Relaxed structures: TiTaWMo

Biaxial strain was applied to TiTaWMo in the (010) plane. Positive strain is tensile. Indices refer to the conventional cell of the ordered crystal (Cmm2). The atoms and the rest of the lattice relaxed, so that the only stress is the imposed one.

TiTaWMo (Cmm2), relaxed in LDA (VASP):
{"group": "Cmm2", "cell": {"a": 3.167, "b": 4.519, "c": 8.761}, "sites": [["Mo", "2a", 0, 0, 0.0057], ["Ta", "2b", 0, 0.5, 0.7522], ["Ti", "2b", 0, 0.5, 0.2473], ["W", "2a", 0, 0, 0.4949]]}

TiTaWMo (Cmm2), -1.6% biaxial strain in the (010) plane, relaxed in LDA (VASP):
{"group": "Cmm2", "cell": {"a": 3.116, "b": 4.604, "c": 8.621}, "sites": [["Mo", "2a", 0, 0, 0.006], ["Ta", "2b", 0, 0.5, 0.7528], ["Ti", "2b", 0, 0.5, 0.2464], ["W", "2a", 0, 0, 0.4949]]}

TiTaWMo (Cmm2), -0.8% biaxial strain in the (010) plane, relaxed in LDA (VASP):
{"group": "Cmm2", "cell": {"a": 3.142, "b": 4.56, "c": 8.691}, "sites": [["Mo", "2a", 0, 0, 0.0058], ["Ta", "2b", 0, 0.5, 0.7525], ["Ti", "2b", 0, 0.5, 0.2468], ["W", "2a", 0, 0, 0.4949]]}

TiTaWMo (Cmm2), +0.8% biaxial strain in the (010) plane, relaxed in LDA (VASP):
{"group": "Cmm2", "cell": {"a": 3.192, "b": 4.48, "c": 8.831}, "sites": [["Mo", "2a", 0, 0, 0.0056], ["Ta", "2b", 0, 0.5, 0.7518], ["Ti", "2b", 0, 0.5, 0.2477], ["W", "2a", 0, 0, 0.4949]]}

TiTaWMo (Cmm2), +1.6% biaxial strain in the (010) plane, relaxed in LDA (VASP):
{"group": "Cmm2", "cell": {"a": 3.218, "b": 4.444, "c": 8.901}, "sites": [["Mo", "2a", 0, 0, 0.0054], ["Ta", "2b", 0, 0.5, 0.7515], ["Ti", "2b", 0, 0.5, 0.2481], ["W", "2a", 0, 0, 0.4949]]}

TiTaWMo (Cmm2), +1.6% biaxial strain in the (010) plane, other dimensions held, relaxed in LDA (VASP):
{"group": "Cmm2", "cell": {"a": 3.218, "b": 4.519, "c": 8.901}, "sites": [["Mo", "2a", 0, 0, 0.0049], ["Ta", "2b", 0, 0.5, 0.7517], ["Ti", "2b", 0, 0.5, 0.2479], ["W", "2a", 0, 0, 0.4955]]}
